Relaxed structures: Mg2PbS3

In Mg2PbS3, a fraction x of the S atoms was replaced by Se. Every composition used one cell of 12 atoms with 6 of these sites, and the atoms and the lattice relaxed.

Mg2PbS3 (P-3m1), relaxed in LDA (VASP):
{"group": "P-3m1", "cell": {"a": 3.775, "c": 9.508}, "sites": [["Mg", "2d", "1/3", "2/3", 0.6528], ["Pb", "1a", 0, 0, 0], ["S", "1b", 0, 0, 0.5], ["S", "2d", "1/3", "2/3", 0.2007]]}

Mg2PbS3 (started in P-3m1), relaxed in r2SCAN-L (VASP):
{"group": "C2/m", "cell": {"a": 6.604, "b": 3.813, "c": 9.643, "beta": 90.02}, "sites": [["Mg", "4i", 0.1667, 0.5, 0.6522], ["Pb", "2a", 0, 0, 0], ["S", "2c", 0, 0, 0.5], ["S", "4i", 0.1667, 0.5, 0.2028]]}

Mg2PbS3 (P-3m1), relaxed in revTPSS (VASP):
{"group": "P-3m1", "cell": {"a": 3.825, "c": 9.674}, "sites": [["Mg", "2d", "1/3", "2/3", 0.6531], ["Pb", "1a", 0, 0, 0], ["S", "1b", 0, 0, 0.5], ["S", "2d", "1/3", "2/3", 0.2005]]}

Mg2PbS3 (P-3m1), relaxed in PBE0+SOC (our DFT code):
{"group": "P-3m1", "cell": {"a": 3.829, "c": 9.634}, "sites": [["Mg", "2d", "1/3", "2/3", 0.6528], ["Pb", "1a", 0, 0, 0], ["S", "1b", 0, 0, 0.5], ["S", "2d", "1/3", "2/3", 0.2002]]}

Mg2PbSeS2 (C2/m), relaxed in PBEsol (our DFT code):
{"group": "C2/m", "cell": {"a": 20.57, "b": 3.866, "c": 6.713, "beta": 109.02}, "sites": [["Mg", "4i", 0.1729, 0.5, 0.9927], ["Mg", "4i", 0.1771, 0, 0.5257], ["Pb", "2a", 0, 0, 0], ["Pb", "2d", 0, 0.5, 0.5], ["S", "4i", 0.0989, 0, 0.7654], ["S", "4i", 0.2492, 0, 0.2453], ["Se", "4i", 0.1019, 0.5, 0.2691]]}

Mg2PbSeS2 (C2/m), relaxed in r2SCAN (our DFT code):
{"group": "C2/m", "cell": {"a": 20.751, "b": 3.888, "c": 6.753, "beta": 108.99}, "sites": [["Mg", "4i", 0.1732, 0.5, 0.9936], ["Mg", "4i", 0.1769, 0, 0.5256], ["Pb", "2a", 0, 0, 0], ["Pb", "2d", 0, 0.5, 0.5], ["S", "4i", 0.0995, 0, 0.7663], ["S", "4i", 0.2498, 0, 0.2458], ["Se", "4i", 0.102, 0.5, 0.2693]]}

Mg2PbSeS2 (C2/m), relaxed in PBE0+SOC (our DFT code):
{"group": "C2/m", "cell": {"a": 20.685, "b": 3.883, "c": 6.747, "beta": 109.04}, "sites": [["Mg", "4i", 0.173, 0.5, 0.9926], ["Mg", "4i", 0.1771, 0, 0.5267], ["Pb", "2a", 0, 0, 0], ["Pb", "2d", 0, 0.5, 0.5], ["S", "4i", 0.0994, 0, 0.766], ["S", "4i", 0.2496, 0, 0.2457], ["Se", "4i", 0.1019, 0.5, 0.2692]]}

Mg2PbSe2S (C2/m), relaxed in HSE06 (our DFT code):
{"group": "C2/m", "cell": {"a": 6.83, "b": 3.945, "c": 9.927, "beta": 90.0}, "sites": [["Mg", "4i", 0.1667, 0.5, 0.6461], ["Pb", "2a", 0, 0, 0], ["S", "2c", 0, 0, 0.5], ["Se", "4i", 0.1666, 0.5, 0.2017]]}

Mg2PbSe2S (C2/m), relaxed in PBEsol (our DFT code):
{"group": "C2/m", "cell": {"a": 6.794, "b": 3.923, "c": 9.875, "beta": 90.0}, "sites": [["Mg", "4i", 0.1667, 0.5, 0.3537], ["Pb", "2a", 0, 0, 0], ["S", "2c", 0, 0, 0.5], ["Se", "4i", 0.1667, 0.5, 0.7988]]}

Mg2PbSe2S (started in C2/m), relaxed in r2SCAN (our DFT code):
{"group": "P-3m1", "cell": {"a": 3.946, "c": 9.962}, "sites": [["Mg", "2d", "1/3", "2/3", 0.6464], ["Pb", "1a", 0, 0, 0], ["S", "1b", 0, 0, 0.5], ["Se", "2d", "1/3", "2/3", 0.202]]}

Mg2PbSe2S (started in C2/m), relaxed in LDA (VASP):
{"group": "P-3m1", "cell": {"a": 3.886, "c": 9.794}, "sites": [["Mg", "2d", "1/3", "2/3", 0.354], ["Pb", "1a", 0, 0, 0], ["S", "1b", 0, 0, 0.5], ["Se", "2d", "1/3", "2/3", 0.7982]]}

Mg2PbSe2S (C2/m), relaxed in r2SCAN-L (VASP):
{"group": "C2/m", "cell": {"a": 6.81, "b": 3.929, "c": 9.953, "beta": 90.01}, "sites": [["Mg", "4i", 0.1665, 0.5, 0.6459], ["Pb", "2a", 0, 0, 0], ["S", "2c", 0, 0, 0.5], ["Se", "4i", 0.1668, 0.5, 0.2041]]}

Mg2PbSe2S (C2/m), relaxed in revTPSS (VASP):
{"group": "C2/m", "cell": {"a": 6.817, "b": 3.937, "c": 9.962, "beta": 90.0}, "sites": [["Mg", "4i", 0.1667, 0.5, 0.3536], ["Pb", "2a", 0, 0, 0], ["S", "2c", 0, 0, 0.5], ["Se", "4i", 0.1666, 0.5, 0.7984]]}

Mg2PbSe2S (C2/m), relaxed in PBE0+SOC (our DFT code):
{"group": "C2/m", "cell": {"a": 6.826, "b": 3.942, "c": 9.932, "beta": 90.01}, "sites": [["Mg", "4i", 0.1667, 0.5, 0.6461], ["Pb", "2a", 0, 0, 0], ["S", "2c", 0, 0, 0.5], ["Se", "4i", 0.1666, 0.5, 0.2017]]}

Mg4Pb2Se5S (C2/m), relaxed in PBEsol (our DFT code):
{"group": "C2/m", "cell": {"a": 20.994, "b": 3.958, "c": 6.858, "beta": 109.04}, "sites": [["Mg", "4i", 0.0744, 0, 0.7336], ["Mg", "4i", 0.0762, 0.5, 0.2512], ["Pb", "4i", 0.2489, 0, 0.2453], ["S", "2d", 0, 0.5, 0.5], ["Se", "2a", 0, 0, 0], ["Se", "4i", 0.1504, 0.5, 0.9823], ["Se", "4i", 0.1509, 0, 0.4858]]}

Mg4Pb2Se5S (C2/m), relaxed in r2SCAN (our DFT code):
{"group": "C2/m", "cell": {"a": 21.18, "b": 3.981, "c": 6.898, "beta": 108.98}, "sites": [["Mg", "4i", 0.0744, 0, 0.7339], ["Mg", "4i", 0.076, 0.5, 0.2509], ["Pb", "4i", 0.2489, 0, 0.2459], ["S", "2d", 0, 0.5, 0.5], ["Se", "2a", 0, 0, 0], ["Se", "4i", 0.15, 0, 0.485], ["Se", "4i", 0.1504, 0.5, 0.9823]]}

Mg4Pb2Se5S (C2/m), relaxed in PBE0+SOC (our DFT code):
{"group": "C2/m", "cell": {"a": 21.121, "b": 3.977, "c": 6.891, "beta": 109.02}, "sites": [["Mg", "4i", 0.0742, 0, 0.7332], ["Mg", "4i", 0.076, 0.5, 0.2516], ["Pb", "4i", 0.2488, 0, 0.2453], ["S", "2d", 0, 0.5, 0.5], ["Se", "2a", 0, 0, 0], ["Se", "4i", 0.1501, 0, 0.4853], ["Se", "4i", 0.1506, 0.5, 0.9825]]}

Mg2PbSe3 (C2/m), relaxed in HSE06 (our DFT code):
{"group": "C2/m", "cell": {"a": 6.951, "b": 4.015, "c": 10.031, "beta": 90.0}, "sites": [["Mg", "4i", 0.1667, 0.5, 0.6546], ["Pb", "2a", 0, 0, 0], ["Se", "2c", 0, 0, 0.5], ["Se", "4i", 0.1666, 0.5, 0.1969]]}

Mg2PbSe3 (C2/m), relaxed in PBEsol (our DFT code):
{"group": "C2/m", "cell": {"a": 6.914, "b": 3.993, "c": 9.973, "beta": 90.0}, "sites": [["Mg", "4i", 0.1667, 0.5, 0.3449], ["Pb", "2a", 0, 0, 0], ["Se", "2c", 0, 0, 0.5], ["Se", "4i", 0.1667, 0.5, 0.8036]]}

Mg2PbSe3 (started in C2/m), relaxed in r2SCAN (our DFT code):
{"group": "P-3m1", "cell": {"a": 4.015, "c": 10.065}, "sites": [["Mg", "2d", "1/3", "2/3", 0.6546], ["Pb", "1a", 0, 0, 0], ["Se", "1b", 0, 0, 0.5], ["Se", "2d", "1/3", "2/3", 0.1973]]}

Mg2PbSe3 (C2/m), relaxed in LDA (VASP):
{"group": "C2/m", "cell": {"a": 6.849, "b": 3.955, "c": 9.889, "beta": 90.0}, "sites": [["Mg", "4i", 0.1667, 0.5, 0.3451], ["Pb", "2a", 0, 0, 0], ["Se", "2c", 0, 0, 0.5], ["Se", "4i", 0.1666, 0.5, 0.803]]}

Mg2PbSe3 (started in C2/m), relaxed in revTPSS (VASP):
{"group": "P-3m1", "cell": {"a": 4.006, "c": 10.058}, "sites": [["Mg", "2d", "1/3", "2/3", 0.655], ["Pb", "1a", 0, 0, 0], ["Se", "1b", 0, 0, 0.5], ["Se", "2d", "1/3", "2/3", 0.1968]]}

Mg2PbSe3 (C2/m), relaxed in PBE0+SOC (our DFT code):
{"group": "C2/m", "cell": {"a": 6.948, "b": 4.012, "c": 10.035, "beta": 90.01}, "sites": [["Mg", "4i", 0.1667, 0.5, 0.6547], ["Pb", "2a", 0, 0, 0], ["Se", "2c", 0, 0, 0.5], ["Se", "4i", 0.1666, 0.5, 0.1969]]}
